Relaxed structures: As4Se3

In As4Se3 at 1.5 GPa, every Se atom was replaced by S or Te. Each began in the structure of As4Se3, and the atoms and the lattice relaxed at 1.5 GPa within its symmetry.

As4Se3 (R-3m), at 1.5 GPa, relaxed in HSE06+D3(BJ) (our DFT code):
{"group": "R-3m", "cell": {"a": 3.704, "c": 36.508}, "sites": [["As", "6c", 0, 0, 0.149], ["As", "6c", 0, 0, 0.2867], ["Se", "3a", 0, 0, 0], ["Se", "6c", 0, 0, 0.4194]]}

As4S3 (R-3m), at 1.5 GPa, relaxed in r2SCAN+D3(BJ) (our DFT code):
{"group": "R-3m", "cell": {"a": 3.617, "c": 37.472}, "sites": [["As", "6c", 0, 0, 0.1489], ["As", "6c", 0, 0, 0.2894], ["S", "3a", 0, 0, 0], ["S", "6c", 0, 0, 0.4131]]}

As4S3 (R-3m), at 1.5 GPa, relaxed in rVV10 (our DFT code):
{"group": "R-3m", "cell": {"a": 3.726, "c": 37.025}, "sites": [["As", "6c", 0, 0, 0.1485], ["As", "6c", 0, 0, 0.2878], ["S", "3a", 0, 0, 0], ["S", "6c", 0, 0, 0.4154]]}

As4S3 (R-3m), at 1.5 GPa, relaxed in HSE06+D3(BJ) (our DFT code):
{"group": "R-3m", "cell": {"a": 3.59, "c": 35.818}, "sites": [["As", "6c", 0, 0, 0.1481], ["As", "6c", 0, 0, 0.288], ["S", "3a", 0, 0, 0], ["S", "6c", 0, 0, 0.4156]]}

As4Te3 (R-3m), at 1.5 GPa, relaxed in r2SCAN+D3(BJ) (our DFT code):
{"group": "R-3m", "cell": {"a": 3.966, "c": 38.181}, "sites": [["As", "6c", 0, 0, 0.1507], ["As", "6c", 0, 0, 0.2847], ["Te", "3a", 0, 0, 0], ["Te", "6c", 0, 0, 0.4241]]}

As4Te3 (R-3m), at 1.5 GPa, relaxed in rVV10 (our DFT code):
{"group": "R-3m", "cell": {"a": 4.064, "c": 39.122}, "sites": [["As", "6c", 0, 0, 0.1508], ["As", "6c", 0, 0, 0.2846], ["Te", "3a", 0, 0, 0], ["Te", "6c", 0, 0, 0.4237]]}

As4Te3 (R-3m), at 1.5 GPa, relaxed in HSE06+D3(BJ) (our DFT code):
{"group": "R-3m", "cell": {"a": 3.901, "c": 37.333}, "sites": [["As", "6c", 0, 0, 0.1503], ["As", "6c", 0, 0, 0.2842], ["Te", "3a", 0, 0, 0], ["Te", "6c", 0, 0, 0.4252]]}

As4Te3 (R-3m), at 1.5 GPa, relaxed in LDA (CP2K):
{"group": "R-3m", "cell": {"a": 3.962, "c": 37.186}, "sites": [["As", "6c", 0, 0, 0.1502], ["As", "6c", 0, 0, 0.2839], ["Te", "3a", 0, 0, 0], ["Te", "6c", 0, 0, 0.4262]]}
